Relaxed structures: Ta2NbN3

One point defect at a time was put into Ta2NbN3: N vacancy (site 2 of 4); Ta vacancy (site 3 of 3). The perfect cell has 24 atoms. Its lattice was held, and the atoms relaxed.

A neutral N vacancy (site 2 of 4) in Ta2NbN3 (Pmm2), 24-atom cell, relaxed in PBEsol (VASP):
23
Lattice="-5.7871 0 0 2.8936 0 5.1898 0 8.9877 0" pbc="T T T"
Ta -2.894 0 0.003
Ta 0 0 0.09
N -2.894 2.727 1.581
N 0 2.689 1.585
N -2.894 6.261 1.581
N 0 6.298 1.585
N -2.894 0 2.057
Ta -4.332 1.482 2.591
Ta -1.455 1.482 2.591
Ta -2.894 4.494 2.589
Ta 0 4.494 2.573
Ta -4.332 7.505 2.591
Ta -1.455 7.505 2.591
N 0 1.742 4.134
N 0 7.245 4.134
N -2.894 1.719 4.184
N -2.894 7.269 4.184
N -2.894 4.494 4.631
N 0 4.494 4.602
Nb -1.443 2.981 5.187
Nb 1.443 2.981 5.187
Nb -1.443 6.007 5.187
Nb 1.443 6.007 5.187

A neutral Ta vacancy (site 3 of 3) in Ta2NbN3 (Pmm2), 24-atom cell, relaxed in PBEsol (VASP):
23
Lattice="-5.7871 0 0 2.8936 0 5.1898 0 8.9877 0" pbc="T T T"
Nb -4.343 2.994 0.012
Nb -1.444 2.994 0.012
Nb -4.343 5.993 0.012
Nb -1.444 5.993 0.012
N -2.894 2.731 1.614
N 0 2.697 1.558
N -2.894 6.257 1.614
N 0 6.291 1.558
N -2.894 0 2.014
N 0 0 2.035
Ta -1.43 1.504 2.582
Ta 1.43 1.504 2.582
Ta -2.894 4.494 2.596
Ta -1.43 7.484 2.582
Ta 1.43 7.484 2.582
N -2.894 1.743 4.147
N -2.894 7.245 4.147
N 0 1.769 4.158
N 0 7.219 4.158
N -2.894 4.494 4.601
N 0 4.494 4.753
Ta -2.894 0 5.18
Ta 0 0 5.167
